Relaxed structures: Co4NiSi10

Biaxial strain was applied to Co4NiSi10 in the (110) plane. Positive strain is tensile. Indices refer to the conventional cell of the ordered crystal (I4/mmm). On the cubic axes of the simpler crystal in which Co and Ni aren't told apart, (110) is of the type {100}. The atoms and the rest of the lattice relaxed, so that the only stress is the imposed one.

Co4NiSi10 (I4/mmm), -1% biaxial strain in the (110) plane, relaxed in PBEsol (VASP):
{"group": "Fmmm", "cell": {"a": 5.265, "b": 5.387, "c": 26.359}, "sites": [["Co", "8i", 0, 0, 0.2], ["Co", "8i", 0, 0, 0.4005], ["Ni", "4a", 0, 0, 0], ["Si", "8f", 0.25, 0.25, 0.25], ["Si", "16j", 0.25, 0.25, 0.0511], ["Si", "16j", 0.25, 0.25, 0.1503]]}

Co4NiSi10 (I4/mmm), -2% biaxial strain in the (110) plane, relaxed in PBEsol (VASP):
{"group": "Fmmm", "cell": {"a": 5.212, "b": 5.458, "c": 26.092}, "sites": [["Co", "8i", 0, 0, 0.2], ["Co", "8i", 0, 0, 0.4006], ["Ni", "4a", 0, 0, 0], ["Si", "8f", 0.25, 0.25, 0.25], ["Si", "16j", 0.25, 0.25, 0.0511], ["Si", "16j", 0.25, 0.25, 0.1503]]}

Co4NiSi10 (I4/mmm), -3% biaxial strain in the (110) plane, relaxed in PBEsol (VASP):
{"group": "Fmmm", "cell": {"a": 5.159, "b": 5.533, "c": 25.826}, "sites": [["Co", "8i", 0, 0, 0.2], ["Co", "8i", 0, 0, 0.4006], ["Ni", "4a", 0, 0, 0], ["Si", "8f", 0.25, 0.25, 0.25], ["Si", "16j", 0.25, 0.25, 0.0511], ["Si", "16j", 0.25, 0.25, 0.1504]]}

Co4NiSi10 (I4/mmm), -3% biaxial strain in the (110) plane, other dimensions held, relaxed in PBEsol (VASP):
{"group": "Fmmm", "cell": {"a": 5.159, "b": 5.319, "c": 25.826}, "sites": [["Co", "8i", 0, 0, 0.2], ["Co", "8i", 0, 0, 0.4006], ["Ni", "4a", 0, 0, 0], ["Si", "8f", 0.25, 0.25, 0.25], ["Si", "16j", 0.25, 0.25, 0.051], ["Si", "16j", 0.25, 0.25, 0.1502]]}
